Orthorhombic Ba2Ag4Zn2SiGe from first principles

Ba2Ag4Zn2SiGe was derived from BaAg2ZnSn (Imm2) by replacing Sn by Si, then making a 2 + 2 superlattice of Si and Ge (100) planes ({100} on the underlying tetragonal axes).

r2SCAN: meta-GGA DFT (our DFT code), gave the structure
HSE06: hybrid DFT (our DFT code), relaxed for itself
PBEsol: plane-wave DFT (our DFT code), relaxed for itself
PET-OMat-S: machine-learned potential, relaxed for itself

Computing times, on virtual CPUs of a shared AMD EPYC server
Method | k-points | One run
r2SCAN (our DFT code) | 7×3×3 | 1.9 min on 2 CPUs
PBEsol (our DFT code) | 7×3×3 | 2 min on 1 CPU
M11-L (VASP) | 7×3×3 | not given
r2SCAN+SOC (our DFT code) | 7×3×3 | 95 s on 6 CPUs
HSEsol (our DFT code) | 7×3×3 | 98 s on 8 CPUs
HSE06 (our DFT code) | 7×3×3 | 75 s on 12 CPUs
PET-OMat-S | n/a | under 1 s on 1 CPU
One run is the wall time to compute the 20-atom cell from scratch, at fixed geometry with those k-points, plus any analysis of its bands, orbitals and charges, which differs between methods.

HSE06 tends to make a metal's bands too wide and its moments too large, so a GGA is often nearer to measurement. The density of states is a broadened average over interpolated bands, and can be 20% or more from the value at the Fermi level itself. The k-mesh alone can make changes of about 3% in the density of states, so its trend here is hardly resolved.

data_Ba2Ag4Zn2SiGe
_symmetry_space_group_name_H-M 'Pmn21'
_symmetry_Int_Tables_number 31
_cell_length_a 4.637
_cell_length_b 9.141
_cell_length_c 10.798
_cell_angle_alpha 90
_cell_angle_beta 90
_cell_angle_gamma 90
loop_
_atom_site_label
_atom_site_fract_x
_atom_site_fract_y
_atom_site_fract_z
Zn1 0 0.6397 0.3677
Zn2 0 0.1269 0.3748
Ag1 0 0.6312 0.6129
Ag2 0 0.1292 0.6275
Ag3 0 0.3878 0.7598
Ag4 0 0.8764 0.7611
Ge1 0 0.3794 0.253
Si1 0 0.8841 0.2501
Ba1 0 0.6252 0.0043
Ba2 0 0.1226 0

At 0 K, PET-OMat-S finds no imaginary vibration in a supercell of 40 atoms.

Formation energy (eV/atom): r2SCAN gives −0.215, HSE06 gives −0.186, PBEsol gives −0.212, PET-OMat-S gives −0.198
Volume per atom (Å³): r2SCAN gives 22.89, HSE06 gives 23.38, PBEsol gives 22.07, PET-OMat-S gives 23.70
Bulk modulus (GPa): PET-OMat-S gives 51
Density of states within 0.4 eV of E_F (states/eV per atom): r2SCAN gives 0.33, HSE06 gives 0.29, PBEsol gives 0.37

It has no band gap in r2SCAN. It has none in HSEsol or HSE06 either.